Relaxed structures from a DFT study of Cd on Si's site in Si (Fd-3m)

They can include metastable forms and reference structures, such as a clean host or a free molecule. Learned potentials proposed many of the starting structures, and made any amorphous part.

A periodic cell (CdSi53, charge -2), relaxed in r2SCAN:
54
Lattice="8.1665 -8.1665 0 8.1665 0 8.1665 0 -8.1665 8.1665" pbc="T T T"
Si 4.764 -3.404 2.029
Si 7.436 -6.073 2.077
Si 2.097 -0.732 2.078
Si 8.881 -10.206 3.402
Si 6.124 -7.45 3.401
Si 3.404 -4.76 3.423
Si 7.492 -8.838 4.729
Si 10.204 -6.129 4.732
Si 4.759 -6.148 4.766
Si 2.016 -3.404 4.768
Si 7.509 -3.4 4.767
Si 4.768 -0.657 4.766
Si 8.883 -12.93 6.128
Si 6.134 -10.201 6.113
Si 11.58 -10.218 6.124
Si 3.405 -7.453 6.129
Si 8.848 -7.485 6.119
Si 6.112 -4.754 6.124
Si 2.082 -6.087 7.443
Si 7.447 -0.715 7.44
Si 7.484 -11.583 7.474
Si 4.752 -8.851 7.473
Si 10.212 -8.85 7.478
Si 7.482 -6.12 7.478
Si 12.944 -6.119 7.473
Si 4.763 -3.402 7.511
Si 10.212 -3.386 7.473
Si 11.564 -12.936 8.813
Si 8.845 -10.216 8.847
Si 14.299 -10.2 8.81
Si 6.117 -7.488 8.847
Si 11.576 -7.481 8.846
Si 8.85 -4.755 8.845
Cd 8.851 -15.652 8.857
Si 6.113 -12.919 8.875
Si 3.418 -10.22 8.875
Si 10.205 -11.591 10.199
Si 7.483 -8.85 10.208
Si 12.956 -8.84 10.195
Si 4.741 -6.128 10.199
Si 10.211 -6.12 10.209
Si 7.492 -3.376 10.196
Si 11.572 -15.686 11.57
Si 8.814 -12.929 11.571
Si 14.301 -12.935 11.553
Si 6.122 -10.212 11.587
Si 11.565 -10.199 11.553
Si 8.847 -7.486 11.58
Si 12.933 -11.567 12.909
Si 10.213 -8.848 12.942
Si 7.484 -6.12 12.943
Si 14.289 -15.683 14.293
Si 11.565 -12.933 14.28
Si 8.814 -10.207 14.292

A periodic cell (CdSi53), relaxed in r2SCAN:
54
Lattice="8.1665 -8.1665 0 8.1665 0 8.1665 0 -8.1665 8.1665" pbc="T T T"
Si 4.771 -3.396 2.043
Si 7.445 -6.073 2.211
Si 2.098 -0.716 2.217
Si 8.829 -10.221 3.433
Si 6.111 -7.504 3.433
Si 3.405 -4.761 3.397
Si 7.487 -8.846 4.798
Si 4.766 -6.118 4.766
Si 10.225 -6.106 4.805
Si 2.047 -3.403 4.768
Si 7.491 -3.388 4.769
Si 4.776 -0.674 4.769
Si 8.886 -12.919 6.114
Si 11.584 -10.212 6.124
Si 8.854 -7.478 6.144
Si 3.416 -7.444 6.112
Si 6.121 -4.748 6.124
Si 6.123 -10.207 6.155
Si 2.128 -6.042 7.445
Si 7.421 -0.736 7.443
Si 7.521 -11.568 7.486
Si 4.764 -8.811 7.487
Si 10.225 -8.847 7.486
Si 7.486 -6.108 7.486
Si 12.95 -6.142 7.486
Si 4.772 -3.394 7.508
Si 10.191 -3.38 7.489
Cd 8.869 -15.643 8.784
Si 6.171 -12.957 8.827
Si 11.592 -12.908 8.829
Si 3.377 -10.16 8.831
Si 14.29 -10.208 8.822
Si 8.864 -10.2 8.858
Si 6.133 -7.469 8.858
Si 11.578 -7.485 8.856
Si 8.847 -4.754 8.856
Si 10.23 -11.563 10.206
Si 12.943 -8.852 10.201
Si 7.5 -8.833 10.207
Si 4.769 -6.103 10.207
Si 10.21 -6.122 10.205
Si 7.48 -3.388 10.202
Si 11.6 -15.618 11.607
Si 8.881 -12.902 11.602
Si 14.304 -12.924 11.581
Si 6.135 -10.197 11.561
Si 11.575 -10.194 11.581
Si 8.855 -7.478 11.58
Si 12.94 -11.559 12.938
Si 10.214 -8.832 12.947
Si 7.499 -6.119 12.946
Si 14.293 -15.675 14.272
Si 11.589 -12.908 14.325
Si 8.825 -10.203 14.275

A periodic cell (CdSi53, atomic moments summing to 0.9 μB), relaxed in r2SCAN:
54
Lattice="8.1665 -8.1665 0 8.1665 0 8.1665 0 -8.1665 8.1665" pbc="T T T"
Si 4.764 -3.402 2.043
Si 7.389 -6.043 2.132
Si 2.126 -0.773 2.132
Si 8.836 -10.223 3.405
Si 6.108 -7.496 3.406
Si 3.399 -4.767 3.404
Si 7.489 -8.844 4.753
Si 4.764 -6.13 4.758
Si 10.206 -6.127 4.754
Si 2.037 -3.404 4.761
Si 7.489 -3.399 4.762
Si 4.766 -0.676 4.76
Si 8.872 -12.924 6.122
Si 6.128 -10.206 6.12
Si 11.568 -10.207 6.12
Si 3.412 -7.459 6.121
Si 8.847 -7.486 6.119
Si 6.125 -4.765 6.12
Si 2.148 -6.024 7.437
Si 7.376 -0.785 7.443
Si 7.5 -11.565 7.472
Si 4.77 -8.833 7.471
Si 10.207 -8.845 7.476
Si 7.488 -6.124 7.476
Si 12.924 -6.133 7.475
Si 4.764 -3.402 7.477
Si 10.2 -3.407 7.476
Cd 8.857 -15.641 8.791
Si 6.113 -12.916 8.823
Si 11.597 -12.903 8.839
Si 3.418 -10.217 8.822
Si 8.849 -10.204 8.847
Si 14.261 -10.238 8.847
Si 6.131 -7.484 8.847
Si 11.564 -7.488 8.847
Si 8.846 -4.767 8.847
Si 10.217 -11.562 10.196
Si 12.923 -8.852 10.199
Si 7.492 -8.841 10.203
Si 4.771 -6.117 10.195
Si 10.205 -6.127 10.204
Si 7.48 -3.409 10.199
Si 11.583 -15.64 11.567
Si 8.859 -12.918 11.567
Si 14.298 -12.938 11.579
Si 6.131 -10.201 11.568
Si 11.562 -10.201 11.579
Si 8.848 -7.485 11.577
Si 12.932 -11.568 12.923
Si 10.208 -8.834 12.943
Si 7.497 -6.127 12.943
Si 14.288 -15.663 14.289
Si 11.568 -12.931 14.285
Si 8.838 -10.208 14.29

A periodic cell (CdSi53, charge +2), relaxed in r2SCAN:
54
Lattice="8.1665 -8.1665 0 8.1665 0 8.1665 0 -8.1665 8.1665" pbc="T T T"
Si 4.769 -3.404 2.066
Si 7.331 -5.984 2.193
Si 2.203 -0.843 2.197
Si 8.812 -10.228 3.399
Si 6.106 -7.529 3.406
Si 3.398 -4.775 3.391
Si 7.497 -8.843 4.773
Si 4.77 -6.111 4.761
Si 10.205 -6.13 4.772
Si 2.062 -3.408 4.765
Si 7.473 -3.395 4.766
Si 4.77 -0.695 4.76
Si 8.861 -12.924 6.126
Si 6.133 -10.209 6.118
Si 11.569 -10.202 6.12
Si 3.421 -7.469 6.123
Si 8.852 -7.487 6.125
Si 6.136 -4.769 6.122
Si 2.198 -5.981 7.446
Si 7.313 -0.85 7.44
Si 7.516 -11.546 7.475
Si 4.799 -8.82 7.472
Si 10.21 -8.845 7.478
Si 7.497 -6.125 7.477
Si 12.905 -6.147 7.481
Si 4.767 -3.404 7.466
Si 10.194 -3.431 7.482
Cd 8.848 -15.645 8.734
Si 6.114 -12.911 8.772
Si 3.432 -10.222 8.77
Si 8.857 -10.194 8.848
Si 6.148 -7.479 8.848
Si 11.621 -12.883 8.871
Si 14.24 -10.266 8.888
Si 11.557 -7.495 8.852
Si 8.847 -4.78 8.853
Si 10.229 -11.533 10.2
Si 12.9 -8.858 10.209
Si 7.506 -8.834 10.202
Si 4.806 -6.108 10.198
Si 10.204 -6.135 10.206
Si 7.48 -3.44 10.209
Si 11.596 -15.603 11.559
Si 8.9 -12.91 11.559
Si 14.303 -12.941 11.606
Si 6.144 -10.193 11.552
Si 11.566 -10.202 11.605
Si 8.853 -7.486 11.577
Si 12.935 -11.571 12.939
Si 10.209 -8.822 12.948
Si 7.511 -6.135 12.948
Si 14.289 -15.647 14.289
Si 11.572 -12.934 14.285
Si 8.867 -10.208 14.293

A periodic cell (CdSi53, charge -1, atomic moments summing to 0.5 μB), relaxed in r2SCAN:
54
Lattice="8.1665 -8.1665 0 8.1665 0 8.1665 0 -8.1665 8.1665" pbc="T T T"
Si 4.763 -3.404 2.029
Si 7.439 -6.077 2.148
Si 2.092 -0.724 2.149
Si 8.85 -10.219 3.416
Si 6.112 -7.483 3.416
Si 3.401 -4.765 3.404
Si 7.485 -8.848 4.76
Si 4.759 -6.136 4.761
Si 10.213 -6.12 4.764
Si 2.03 -3.407 4.762
Si 7.496 -3.397 4.762
Si 4.769 -0.671 4.761
Si 8.878 -12.928 6.113
Si 6.123 -10.211 6.129
Si 11.577 -10.216 6.121
Si 3.406 -7.455 6.112
Si 8.847 -7.485 6.125
Si 6.116 -4.757 6.121
Si 2.102 -6.069 7.43
Si 7.429 -0.73 7.432
Si 7.497 -11.581 7.474
Si 10.213 -8.85 7.478
Si 4.753 -8.836 7.473
Si 7.483 -6.12 7.478
Si 12.943 -6.134 7.473
Si 4.764 -3.402 7.501
Si 10.198 -3.386 7.475
Cd 8.851 -15.65 8.813
Si 6.137 -12.943 8.847
Si 11.573 -12.928 8.812
Si 3.392 -10.193 8.848
Si 8.849 -10.213 8.846
Si 14.29 -10.208 8.81
Si 6.121 -7.484 8.846
Si 11.574 -7.486 8.845
Si 8.846 -4.757 8.845
Si 10.214 -11.583 10.194
Si 7.487 -8.846 10.2
Si 12.946 -8.849 10.191
Si 4.752 -6.119 10.194
Si 10.207 -6.125 10.2
Si 7.483 -3.385 10.191
Si 11.585 -15.651 11.586
Si 8.848 -12.917 11.585
Si 14.298 -12.932 11.558
Si 6.125 -10.208 11.568
Si 11.566 -10.201 11.558
Si 8.847 -7.486 11.572
Si 12.932 -11.567 12.915
Si 10.209 -8.846 12.935
Si 7.487 -6.124 12.934
Si 14.287 -15.681 14.275
Si 11.574 -12.923 14.298
Si 8.817 -10.209 14.277

A periodic cell (CdSi53, charge +1, atomic moments summing to 0.4 μB), relaxed in r2SCAN:
54
Lattice="8.1665 -8.1665 0 8.1665 0 8.1665 0 -8.1665 8.1665" pbc="T T T"
Si 4.772 -3.394 2.063
Si 7.386 -6.026 2.206
Si 2.145 -0.775 2.207
Si 8.822 -10.223 3.426
Si 6.107 -7.512 3.426
Si 3.402 -4.765 3.399
Si 7.492 -8.841 4.79
Si 4.768 -6.112 4.77
Si 10.218 -6.114 4.79
Si 2.055 -3.402 4.773
Si 7.486 -3.385 4.775
Si 4.777 -0.679 4.774
Si 8.874 -12.917 6.122
Si 6.129 -10.204 6.142
Si 11.577 -10.2 6.127
Si 3.419 -7.454 6.12
Si 8.854 -7.478 6.136
Si 6.132 -4.755 6.127
Si 2.16 -6.013 7.445
Si 7.375 -0.783 7.448
Si 7.519 -11.554 7.486
Si 4.78 -8.813 7.484
Si 10.217 -8.839 7.487
Si 7.494 -6.114 7.487
Si 12.93 -6.136 7.489
Si 4.771 -3.395 7.489
Si 10.197 -3.4 7.49
Cd 8.864 -15.636 8.784
Si 6.142 -12.928 8.808
Si 11.605 -12.895 8.848
Si 3.407 -10.188 8.808
Si 8.862 -10.193 8.857
Si 14.267 -10.231 8.857
Si 6.14 -7.471 8.856
Si 11.57 -7.484 8.857
Si 8.848 -4.76 8.857
Si 10.23 -11.549 10.204
Si 7.504 -8.829 10.207
Si 12.924 -8.85 10.208
Si 4.786 -6.103 10.205
Si 10.208 -6.123 10.207
Si 7.483 -3.407 10.209
Si 11.6 -15.609 11.587
Si 8.89 -12.902 11.585
Si 14.303 -12.926 11.592
Si 6.143 -10.188 11.563
Si 11.572 -10.197 11.592
Si 8.856 -7.477 11.58
Si 12.939 -11.56 12.941
Si 10.216 -8.824 12.947
Si 7.506 -6.12 12.947
Si 14.296 -15.65 14.286
Si 11.582 -12.917 14.307
Si 8.853 -10.199 14.288

A periodic cell (CdSi127), relaxed in r2SCAN:
128
Lattice="10.8887 -10.8887 0 10.8887 0 10.8887 0 -10.8887 10.8887" pbc="T T T"
Si 7.502 -6.142 2.04
Si 4.749 -3.385 2.041
Si 10.154 -8.8 2.216
Si 2.099 -0.723 2.217
Si 11.548 -12.951 3.434
Si 8.819 -10.232 3.438
Si 6.129 -7.496 3.394
Si 3.393 -4.758 3.394
Si 4.768 -6.12 4.748
Si 7.482 -3.409 4.747
Si 10.2 -11.578 4.796
Si 7.472 -8.851 4.781
Si 12.943 -8.835 4.798
Si 10.212 -6.112 4.779
Si 2.038 -3.414 4.779
Si 4.781 -0.677 4.782
Si 11.565 -15.649 6.123
Si 8.838 -12.94 6.147
Si 14.289 -12.927 6.124
Si 6.128 -10.213 6.123
Si 11.571 -10.207 6.135
Si 3.408 -7.481 6.109
Si 8.851 -7.489 6.124
Si 6.125 -4.764 6.117
Si 10.208 -14.299 7.497
Si 7.479 -11.57 7.497
Si 12.932 -11.569 7.493
Si 4.78 -8.844 7.459
Si 10.209 -8.845 7.493
Si 15.662 -8.844 7.497
Si 2.045 -6.112 7.46
Si 7.487 -6.125 7.483
Si 12.933 -6.114 7.498
Si 4.763 -3.403 7.483
Si 10.205 -3.415 7.46
Si 7.47 -0.684 7.457
Si 11.603 -18.361 8.813
Si 14.294 -15.657 8.842
Si 17.016 -12.933 8.841
Si 3.422 -10.174 8.809
Si 6.123 -7.483 8.841
Si 8.845 -4.761 8.842
Si 8.852 -15.665 8.86
Si 6.113 -12.926 8.86
Si 11.572 -12.934 8.852
Si 8.844 -10.206 8.852
Si 14.296 -10.209 8.852
Si 11.569 -7.481 8.852
Si 2.135 -8.762 10.134
Si 10.115 -0.761 10.134
Si 10.237 -17.03 10.203
Si 7.49 -14.289 10.207
Si 12.936 -14.296 10.206
Si 10.21 -11.568 10.207
Si 15.657 -11.574 10.206
Si 4.751 -11.54 10.202
Si 18.39 -8.874 10.201
Si 7.484 -8.841 10.206
Si 12.931 -8.847 10.207
Si 4.781 -6.109 10.211
Si 10.205 -6.119 10.206
Si 15.651 -6.125 10.207
Si 7.47 -3.418 10.21
Si 12.903 -3.383 10.204
Cd 11.572 -21.098 11.488
Si 14.318 -18.351 11.54
Si 19.711 -12.952 11.539
Si 8.892 -18.42 11.551
Si 6.125 -15.652 11.558
Si 11.577 -15.657 11.57
Si 17.014 -15.652 11.559
Si 3.361 -12.883 11.553
Si 8.85 -12.929 11.57
Si 14.295 -12.934 11.568
Si 6.123 -10.201 11.57
Si 11.57 -10.207 11.57
Si 17.017 -10.214 11.569
Si 8.845 -7.481 11.568
Si 14.29 -7.486 11.57
Si 11.564 -4.758 11.57
Si 12.944 -17.018 12.919
Si 10.215 -14.291 12.923
Si 15.657 -14.295 12.927
Si 7.488 -11.563 12.923
Si 12.933 -11.572 12.926
Si 18.377 -11.581 12.919
Si 15.652 -8.852 12.923
Si 4.764 -8.833 12.92
Si 10.206 -8.844 12.926
Si 7.485 -6.119 12.927
Si 12.925 -6.123 12.923
Si 10.198 -3.395 12.918
Si 14.324 -21.071 14.329
Si 11.594 -18.352 14.323
Si 17.015 -18.371 14.291
Si 8.858 -15.658 14.281
Si 14.293 -15.654 14.29
Si 19.737 -15.648 14.29
Si 6.122 -12.92 14.282
Si 11.571 -12.931 14.289
Si 17.015 -12.931 14.291
Si 8.848 -10.206 14.29
Si 14.292 -10.209 14.289
Si 11.568 -7.485 14.29
Si 12.934 -14.29 15.649
Si 10.209 -11.569 15.647
Si 15.653 -11.571 15.65
Si 7.489 -8.843 15.65
Si 12.931 -8.847 15.646
Si 10.207 -6.123 15.65
Si 15.656 -17.01 15.655
Si 18.374 -14.292 15.655
Si 17.012 -21.09 17.011
Si 14.304 -18.361 17.037
Si 19.743 -18.379 17.017
Si 11.576 -15.655 17.011
Si 17.015 -15.651 17.022
Si 8.841 -12.937 16.996
Si 14.286 -12.923 17.017
Si 11.569 -10.208 17.009
Si 18.38 -17.017 18.377
Si 15.649 -14.285 18.378
Si 12.924 -11.561 18.381
Si 10.215 -8.853 18.381
Si 19.715 -21.13 19.694
Si 17.027 -18.377 19.748
Si 14.288 -15.636 19.75
Si 11.536 -12.944 19.7

A periodic cell (CdSi127, charge -1, atomic moments summing to 0.5 μB), relaxed in r2SCAN:
128
Lattice="10.8887 -10.8887 0 10.8887 0 10.8887 0 -10.8887 10.8887" pbc="T T T"
Si 7.492 -6.131 2.035
Si 4.758 -3.396 2.036
Si 10.149 -8.789 2.17
Si 2.102 -0.734 2.171
Si 11.571 -12.95 3.43
Si 8.825 -10.208 3.431
Si 6.126 -7.49 3.399
Si 3.398 -4.762 3.399
Si 10.205 -11.572 4.771
Si 7.473 -8.852 4.776
Si 12.936 -8.842 4.774
Si 4.762 -6.127 4.757
Si 10.213 -6.112 4.775
Si 2.037 -3.415 4.775
Si 7.488 -3.401 4.757
Si 4.778 -0.675 4.776
Si 11.576 -15.651 6.123
Si 8.846 -12.932 6.133
Si 14.292 -12.931 6.124
Si 6.126 -10.201 6.123
Si 11.569 -10.208 6.126
Si 3.4 -7.489 6.118
Si 8.846 -7.486 6.124
Si 6.124 -4.764 6.121
Si 10.209 -14.299 7.485
Si 7.479 -11.568 7.485
Si 12.931 -11.568 7.485
Si 4.775 -8.851 7.467
Si 10.209 -8.846 7.485
Si 15.661 -8.846 7.485
Si 2.038 -6.114 7.467
Si 7.486 -6.125 7.488
Si 12.932 -6.116 7.486
Si 4.763 -3.402 7.488
Si 10.211 -3.414 7.466
Si 7.473 -0.677 7.465
Si 11.6 -18.359 8.821
Si 14.29 -15.655 8.847
Si 11.569 -12.932 8.845
Si 17.015 -12.929 8.847
Si 3.42 -10.178 8.82
Si 8.845 -10.208 8.845
Si 14.294 -10.206 8.845
Si 6.122 -7.488 8.846
Si 11.571 -7.483 8.845
Si 8.848 -4.762 8.847
Si 8.852 -15.66 8.854
Si 6.118 -12.926 8.854
Si 2.125 -8.767 10.131
Si 10.126 -0.758 10.131
Si 10.223 -17.029 10.202
Si 7.484 -14.293 10.205
Si 12.93 -14.291 10.208
Si 4.75 -11.554 10.202
Si 10.207 -11.57 10.206
Si 15.652 -11.567 10.207
Si 18.39 -8.862 10.201
Si 7.486 -8.848 10.208
Si 12.932 -8.845 10.207
Si 4.777 -6.112 10.212
Si 10.21 -6.124 10.208
Si 15.655 -6.121 10.205
Si 7.473 -3.416 10.211
Si 12.915 -3.385 10.203
Cd 11.57 -21.097 11.521
Si 14.312 -18.354 11.539
Si 19.716 -12.949 11.537
Si 8.864 -18.393 11.571
Si 6.125 -15.652 11.571
Si 11.573 -15.66 11.568
Si 17.013 -15.652 11.552
Si 3.385 -12.911 11.572
Si 8.845 -12.932 11.569
Si 14.295 -12.933 11.571
Si 6.118 -10.205 11.568
Si 11.569 -10.208 11.569
Si 17.02 -10.211 11.568
Si 8.844 -7.482 11.571
Si 14.294 -7.483 11.569
Si 11.566 -4.756 11.568
Si 12.936 -17.025 12.92
Si 10.213 -14.294 12.922
Si 15.66 -14.297 12.926
Si 7.484 -11.565 12.922
Si 12.932 -11.57 12.928
Si 18.387 -11.573 12.92
Si 15.655 -8.85 12.922
Si 4.754 -8.841 12.921
Si 10.207 -8.845 12.928
Si 7.481 -6.117 12.926
Si 12.927 -6.122 12.922
Si 10.205 -3.388 12.919
Si 14.316 -21.095 14.322
Si 11.571 -18.353 14.32
Si 17.011 -18.376 14.285
Si 8.851 -15.654 14.287
Si 14.289 -15.656 14.285
Si 19.74 -15.646 14.285
Si 6.124 -12.926 14.288
Si 11.57 -12.934 14.29
Si 17.018 -12.926 14.285
Si 8.844 -10.207 14.29
Si 14.295 -10.208 14.29
Si 11.569 -7.482 14.29
Si 15.653 -17.013 15.65
Si 18.376 -14.289 15.649
Si 10.213 -11.564 15.646
Si 12.926 -8.851 15.646
Si 12.932 -14.294 15.651
Si 15.657 -11.569 15.652
Si 7.483 -8.845 15.652
Si 10.208 -6.12 15.652
Si 17.013 -21.102 17.012
Si 14.295 -18.37 17.023
Si 19.741 -18.378 17.016
Si 11.565 -15.654 17.012
Si 17.014 -15.651 17.013
Si 8.849 -12.928 17.005
Si 14.287 -12.925 17.016
Si 11.569 -10.208 17.018
Si 18.377 -17.014 18.373
Si 15.651 -14.289 18.374
Si 12.927 -11.566 18.384
Si 10.211 -8.85 18.384
Si 19.717 -21.128 19.706
Si 17.022 -18.378 19.743
Si 14.287 -15.642 19.744
Si 11.537 -12.946 19.708

A periodic cell (CdSi127, charge -2), relaxed in r2SCAN:
128
Lattice="10.8887 -10.8887 0 10.8887 0 10.8887 0 -10.8887 10.8887" pbc="T T T"
Si 7.479 -6.117 2.027
Si 4.772 -3.41 2.026
Si 10.148 -8.786 2.103
Si 2.102 -0.74 2.101
Si 11.603 -12.941 3.412
Si 8.835 -10.173 3.414
Si 6.13 -7.481 3.403
Si 3.407 -4.758 3.403
Si 10.212 -11.565 4.739
Si 12.927 -8.85 4.74
Si 7.475 -8.856 4.774
Si 4.762 -6.127 4.763
Si 10.218 -6.113 4.774
Si 2.032 -3.413 4.773
Si 7.489 -3.4 4.763
Si 4.775 -0.67 4.773
Si 11.578 -15.652 6.122
Si 8.856 -12.922 6.115
Si 14.294 -12.933 6.119
Si 6.125 -10.201 6.122
Si 11.57 -10.208 6.111
Si 3.404 -7.484 6.132
Si 8.845 -7.482 6.12
Si 6.125 -4.763 6.126
Si 10.206 -14.297 7.479
Si 7.481 -11.572 7.479
Si 12.93 -11.568 7.479
Si 4.775 -8.86 7.475
Si 10.209 -8.848 7.479
Si 15.659 -8.844 7.478
Si 2.028 -6.115 7.476
Si 7.488 -6.126 7.49
Si 12.934 -6.119 7.478
Si 4.762 -3.4 7.49
Si 10.222 -3.413 7.475
Si 7.477 -0.667 7.476
Si 11.601 -18.365 8.837
Si 14.292 -15.658 8.844
Si 11.569 -12.933 8.841
Si 17.019 -12.93 8.845
Si 3.414 -10.176 8.835
Si 8.845 -10.208 8.841
Si 14.295 -10.207 8.841
Si 6.119 -7.485 8.845
Si 11.571 -7.483 8.841
Si 8.848 -4.758 8.845
Si 8.855 -15.659 8.853
Si 6.119 -12.923 8.853
Si 2.104 -8.786 10.146
Si 10.148 -0.743 10.146
Si 10.211 -17.034 10.21
Si 7.48 -14.298 10.205
Si 12.929 -14.296 10.207
Si 4.744 -11.566 10.209
Si 10.206 -11.572 10.206
Si 15.657 -11.566 10.208
Si 7.482 -8.849 10.207
Si 12.934 -8.844 10.207
Si 18.397 -8.85 10.21
Si 4.777 -6.112 10.218
Si 10.212 -6.121 10.207
Si 15.66 -6.118 10.205
Si 7.474 -3.415 10.217
Si 12.928 -3.381 10.21
Si 14.304 -18.362 11.534
Si 19.724 -12.943 11.533
Cd 11.569 -21.096 11.569
Si 8.84 -18.366 11.6
Si 6.125 -15.652 11.581
Si 11.569 -15.664 11.567
Si 17.014 -15.652 11.564
Si 3.412 -12.938 11.598
Si 8.842 -12.935 11.569
Si 14.294 -12.932 11.566
Si 6.113 -10.208 11.567
Si 11.569 -10.208 11.568
Si 17.026 -10.208 11.567
Si 8.845 -7.484 11.566
Si 14.297 -7.48 11.569
Si 11.57 -4.752 11.567
Si 12.927 -17.036 12.926
Si 10.208 -14.299 12.928
Si 15.656 -14.294 12.932
Si 7.479 -11.569 12.928
Si 12.932 -11.571 12.933
Si 18.399 -11.565 12.925
Si 4.742 -8.85 12.926
Si 10.207 -8.846 12.933
Si 15.66 -8.847 12.928
Si 7.484 -6.122 12.932
Si 12.931 -6.118 12.928
Si 10.213 -3.379 12.925
Si 14.303 -21.13 14.301
Si 11.536 -18.362 14.302
Si 17.007 -18.383 14.282
Si 8.843 -15.657 14.292
Si 14.284 -15.66 14.282
Si 19.745 -15.644 14.281
Si 6.119 -12.934 14.292
Si 11.566 -12.934 14.293
Si 17.022 -12.921 14.281
Si 8.844 -10.211 14.293
Si 14.295 -10.205 14.293
Si 11.572 -7.482 14.293
Si 15.651 -17.016 15.648
Si 18.378 -14.289 15.648
Si 12.933 -14.295 15.654
Si 10.209 -11.568 15.659
Si 15.657 -11.572 15.654
Si 7.482 -8.845 15.655
Si 12.93 -8.848 15.659
Si 10.207 -6.12 15.655
Si 17.014 -21.106 17.011
Si 14.284 -18.383 17.004
Si 19.744 -18.382 17.018
Si 11.561 -15.651 17.011
Si 17.014 -15.652 17.01
Si 8.846 -12.931 17.02
Si 14.284 -12.922 17.018
Si 11.569 -10.208 17.024
Si 18.377 -17.015 18.374
Si 15.651 -14.29 18.374
Si 12.928 -11.566 18.395
Si 10.212 -8.85 18.396
Si 19.727 -21.129 19.725
Si 17.021 -18.382 19.742
Si 14.285 -15.645 19.742
Si 11.538 -12.941 19.724

A periodic cell (CdSi127), relaxed in r2SCAN:
128
Lattice="10.8887 -10.8887 0 10.8887 0 10.8887 0 -10.8887 10.8887" pbc="T T T"
Si 7.473 -6.112 2.035
Si 4.78 -3.417 2.042
Si 10.106 -8.747 2.12
Si 2.122 -0.755 2.141
Si 11.599 -12.955 3.438
Si 8.845 -10.217 3.416
Si 6.133 -7.492 3.4
Si 3.407 -4.765 3.407
Si 10.221 -11.574 4.766
Si 12.938 -8.859 4.766
Si 7.482 -8.848 4.775
Si 4.767 -6.13 4.76
Si 10.211 -6.121 4.774
Si 2.044 -3.42 4.786
Si 7.493 -3.406 4.76
Si 4.785 -0.681 4.786
Si 11.567 -15.652 6.124
Si 8.85 -12.926 6.129
Si 14.298 -12.935 6.131
Si 6.125 -10.215 6.124
Si 11.573 -10.21 6.131
Si 3.401 -7.49 6.122
Si 8.853 -7.49 6.128
Si 6.129 -4.768 6.122
Si 10.21 -14.29 7.488
Si 7.485 -11.568 7.491
Si 12.935 -11.572 7.489
Si 4.774 -8.845 7.475
Si 10.212 -8.849 7.49
Si 15.652 -8.846 7.487
Si 2.04 -6.106 7.462
Si 7.487 -6.125 7.486
Si 12.93 -6.121 7.492
Si 4.769 -3.407 7.49
Si 10.207 -3.41 7.476
Si 7.467 -0.678 7.461
Si 11.565 -18.344 8.807
Si 14.289 -15.656 8.848
Si 8.846 -15.65 8.848
Si 11.571 -12.93 8.85
Si 17.017 -12.926 8.848
Si 3.41 -10.209 8.835
Si 14.292 -10.207 8.849
Si 6.129 -7.491 8.849
Si 11.57 -7.486 8.85
Si 8.854 -4.766 8.849
Si 6.118 -12.923 8.854
Si 8.849 -10.208 8.851
Si 2.103 -8.739 10.088
Si 10.098 -0.735 10.087
Si 10.211 -17.009 10.205
Si 7.483 -14.288 10.207
Si 12.932 -14.291 10.209
Si 4.752 -11.566 10.222
Si 10.208 -11.571 10.211
Si 15.652 -11.568 10.209
Si 7.488 -8.849 10.212
Si 12.932 -8.845 10.211
Si 18.368 -8.847 10.205
Si 4.772 -6.12 10.204
Si 10.213 -6.124 10.213
Si 15.649 -6.118 10.208
Si 7.483 -3.408 10.203
Si 12.929 -3.387 10.224
Cd 11.601 -21.129 11.58
Si 8.828 -18.355 11.564
Si 14.296 -18.374 11.569
Si 6.127 -15.652 11.568
Si 11.57 -15.653 11.569
Si 17.014 -15.651 11.571
Si 3.424 -12.947 11.6
Si 8.846 -12.931 11.57
Si 14.293 -12.931 11.569
Si 19.735 -12.931 11.567
Si 6.123 -10.207 11.572
Si 11.57 -10.207 11.569
Si 17.015 -10.208 11.569
Si 8.848 -7.484 11.57
Si 14.293 -7.482 11.57
Si 11.569 -4.759 11.572
Si 12.93 -17.015 12.926
Si 10.209 -14.292 12.929
Si 15.653 -14.292 12.93
Si 7.485 -11.57 12.931
Si 12.931 -11.569 12.929
Si 18.376 -11.567 12.927
Si 4.753 -8.86 12.934
Si 10.209 -8.845 12.93
Si 15.653 -8.847 12.928
Si 7.487 -6.122 12.929
Si 12.932 -6.121 12.931
Si 10.223 -3.386 12.933
Si 14.322 -21.126 14.328
Si 11.58 -18.374 14.303
Si 17.007 -18.373 14.283
Si 8.854 -15.661 14.288
Si 14.293 -15.656 14.289
Si 19.738 -15.64 14.283
Si 6.129 -12.934 14.295
Si 11.571 -12.932 14.289
Si 17.017 -12.931 14.289
Si 8.845 -10.205 14.288
Si 14.295 -10.209 14.289
Si 11.569 -7.481 14.289
Si 12.934 -14.292 15.648
Si 10.209 -11.567 15.644
Si 15.655 -11.572 15.649
Si 7.481 -8.842 15.645
Si 12.93 -8.847 15.644
Si 10.206 -6.116 15.645
Si 15.651 -17.015 15.655
Si 18.378 -14.287 15.655
Si 17.015 -21.092 17.012
Si 14.288 -18.374 17.018
Si 19.73 -18.367 17.002
Si 11.578 -15.65 17.012
Si 17.012 -15.649 17.014
Si 8.852 -12.927 17.01
Si 14.293 -12.931 17.011
Si 11.569 -10.206 17.006
Si 18.373 -17.01 18.375
Si 15.651 -14.288 18.379
Si 12.929 -11.566 18.366
Si 10.203 -8.841 18.356
Si 19.702 -21.091 19.694
Si 17.01 -18.37 19.736
Si 14.285 -15.641 19.743
Si 11.572 -12.933 19.726
